Computed properties of YGaPSb (Pmm2)

YGaPSb was modelled from InGaPAs (Pmm2; itself made from GaAs by substitution) by replacing As by Sb, then replacing In by Y.

Method
PBEsol: plane-wave DFT (VASP), gave the structure
PET-OMAD-S: machine-learned potential, relaxed for itself
LDA: plane-wave DFT (GPAW), relaxed for itself

Computing times, on virtual CPUs of a shared server
Method | k-points | One run
PBEsol (VASP) | 8×9×6 | not given
LDA (GPAW) | 8×9×6 | 2.4 min on 2 CPUs
rSCAN (VASP) | 8×9×6 | not given
PET-OMAD-S | n/a | under 1 s on 1 CPU
One run is the wall time to compute the 4-atom cell from scratch, at fixed geometry with those k-points, plus any analysis of its bands, orbitals and charges, which differs between methods.

A machine-learned potential finds that this structure, once disturbed, distorts and gains at least 200 meV per atom. The density of states is a broadened average over interpolated bands, and can be 20% or more from the value at the Fermi level itself. The formation energy's elemental references include orthorhombic P. The Fermi velocity is from interpolated bands, which at times puts it 10 to 20% too low.

Properties
Property | PBEsol | PET-OMAD-S | LDA
Formation energy (eV/atom) | −0.366 | −0.402 | n/a
Volume per atom (Å³) | 28.82 | 28.86 | 28.17
Density of states at E_F (states/eV per atom) | 0.36 | n/a | 0.34
Highest phonon at Γ (cm⁻¹) | 299 | 301 | n/a
Mean Fermi velocity (10⁵ m/s) | 3.9 | n/a | 3.9

It has no band gap in PBEsol, and the states at the Fermi level are mainly Y d and Sb p.

Stability
At 0 K, PBEsol finds a vibration that is very soft or unstable.

Structure
Orthorhombic, Pmm2 (No. 25), with a = 3.968 Å, b = 4.357 Å, c = 6.667 Å
P 1c (1/2, 0, 0.776)
Ga 1a (0, 0, 0.977)
Sb 1b (0, 1/2, 0.207)
Y 1d (1/2, 1/2, 0.541)